Relaxed structures: CuCr2Se4

In CuCr2Se4, a fraction x of the Cu atoms was replaced by Zn. Every composition used one cell of 14 atoms with 2 of these sites, and the atoms and the lattice relaxed.

CuCr2Se4 (Fd-3m), spin-polarized, relaxed in LDA (VASP):
{"group": "Fd-3m", "origin": 2, "cell": {"a": 10.111}, "sites": [["Cr", "16d", 0, 0, 0.5], ["Cu", "8a", 0.125, 0.125, 0.125], ["Se", "32e", 0.0071, 0.0071, 0.7429]]}

ZnCuCr4Se8 (F-43m), spin-polarized, relaxed in PBEsol (GPAW):
{"group": "F-43m", "cell": {"a": 10.32}, "sites": [["Cr", "16e", 0.1229, 0.1229, 0.6229], ["Cu", "4c", 0.25, 0.25, 0.25], ["Se", "16e", 0.1175, 0.1175, 0.3825], ["Se", "16e", 0.1351, 0.1351, 0.8649], ["Zn", "4a", 0, 0, 0]]}

ZnCuCr4Se8 (F-43m), spin-polarized, relaxed in LDA (VASP):
{"group": "F-43m", "cell": {"a": 10.206}, "sites": [["Cr", "16e", 0.1227, 0.1227, 0.6227], ["Cu", "4c", 0.25, 0.25, 0.25], ["Se", "16e", 0.1179, 0.1179, 0.3821], ["Se", "16e", 0.1351, 0.1351, 0.8649], ["Zn", "4a", 0, 0, 0]]}

ZnCr2Se4 (Fd-3m), spin-polarized, relaxed in PBEsol (GPAW):
{"group": "Fd-3m", "origin": 2, "cell": {"a": 10.413}, "sites": [["Cr", "16d", 0, 0, 0.5], ["Se", "32e", 0.0101, 0.0101, 0.7399], ["Zn", "8a", 0.125, 0.125, 0.125]]}

ZnCr2Se4 (Fd-3m), spin-polarized, relaxed in LDA (VASP):
{"group": "Fd-3m", "origin": 2, "cell": {"a": 10.305}, "sites": [["Cr", "16d", 0, 0, 0.5], ["Se", "32e", 0.01, 0.01, 0.74], ["Zn", "8a", 0.125, 0.125, 0.125]]}
